Crystal record: La3FeWO9 (P63)

The starting structure is that of Nd3BWO9 (P63), with B replaced by Fe, and Nd replaced by La.

Method
VASP relaxed the atoms and the lattice in PBE+U, with PBE PAW potentials (O, Fe_pv, La, W_sv), a 520 eV cutoff, Gaussian smearing of 0.05 eV, U = 5.3 eV on Fe d, U = 6.2 eV on W d and 3×3×4 k-points along the computed cell's own vectors. r2SCAN was run once at that geometry, with no U, from the same starting spins. The spins are collinear and spin–orbit coupling is left out, so no moment has an orbital part. An atom's moment is the part within a sphere round it, so the atoms' moments needn't add up to the cell's. In a test, such moments on V to Ni lay typically 0.2 to 0.4 μB from measured ordered moments. In a test, a search of spin orders like the one below ended with antiparallel spins for three in four known antiferromagnets, and with parallel ones for seven in eight ferromagnets.

Computing times, on virtual CPUs of a shared server
Method | k-points | Work | Runs | Total CPU time
PBE+U (VASP) | 3×3×4 | 1 cell of 28 atoms, relaxed | 5 | 3.6 h
r2SCAN (VASP) | 3×3×4 | 1 cell of 28 atoms, fixed geometry | 1 | 2.6 h
A total includes any relaxation, mostly from another method's geometry, and further runs for band edges, spin states, other properties or references, whose cells and meshes can differ.

The atoms moved far, or the cell changed much in shape, as it relaxed. So its bonds may not be those of the starting structure. The PBE+U formation energy is against the pure elements, each relaxed by the same method but with no U on Fe or W. It includes the fitted corrections of Wang et al. (2021) that the Materials Project uses: −0.687 eV for each O, −2.256 eV for each Fe and −4.438 eV for each W. In a test on known compounds, such values lay typically 0.05 eV per atom from measured enthalpies, and over 0.18 in one case of ten. It doesn't show whether the crystal is stable against other compounds.

Structure
The crystal is hexagonal (P63). Its 28-atom cell in extended XYZ format, in Å:
28
Lattice="9.5476 0 0 -4.7738 8.2685 0 0 0 5.3914" pbc="T T T"
O -3.366 7.564 2.29
O 1.505 6.014 5.288
O 1.314 0.867 4.986
O -0.319 3.958 5.288
O 3.32 3.407 4.875
O -1.291 4.579 2.179
O 5.092 4.31 2.592
O -0.094 1.572 2.29
O 3.268 2.255 2.592
O 1.453 4.861 2.179
O 3.46 7.401 2.29
O 5.961 1.703 2.592
O -0.163 7.097 2.179
O 6.065 3.689 4.875
O 4.868 6.697 4.986
O 4.936 1.172 4.875
O -1.187 6.565 5.288
O 8.14 0.705 4.986
Fe 0 0 0.926
Fe 0 0 3.622
La 1.544 7.769 3.705
La 3.592 5.222 1.01
La -2.726 5.721 3.705
La 1.182 3.047 3.705
La 7.5 2.547 1.01
La 3.23 0.5 1.01
W 0 5.512 1.032
W 4.774 2.756 3.728

Spin moments in μB, in the same order of atoms:
PBE+U: 0.00 0.00 0.00 0.00 0.00 0.00 0.00 0.00 0.00 0.00 0.00 0.00 0.00 0.00 0.00 0.00 0.00 0.00 4.24 −4.24 0.01 −0.01 0.01 0.01 −0.01 −0.01 0.00 0.00
r2SCAN: −0.01 0.00 0.01 0.00 0.00 0.00 0.00 −0.01 0.00 0.00 −0.01 0.00 0.00 0.00 0.01 0.00 0.00 0.01 4.06 −4.06 0.02 −0.02 0.02 0.02 −0.02 −0.02 0.00 0.00

Results
Property | Method and value
Net spin moment of the 28-atom cell | PBE+U gives 0.00 μB, r2SCAN gives 0.00 μB
Formation energy | PBE+U gives −3.113 eV/atom
Volume | PBE+U gives 15.20 Å³ per atom

In PBE+U the state given has antiparallel spins that cancel, and a gap at the computed k-points. Its spins started with sizes of 5 μB on Fe. The crystal was first relaxed from a start with parallel spins, and one other pattern of signs was then tried at that geometry. That lay 16 meV per atom of Fe below the first state, so it was relaxed in its turn and is the one given. The first had parallel spins, with a net moment of 10.00 μB for this cell. An order that wasn't tried may lie lower. The relaxation kept the symmetry of the atoms and their starting spins. Any distortions of under 0.02 Å were then averaged out.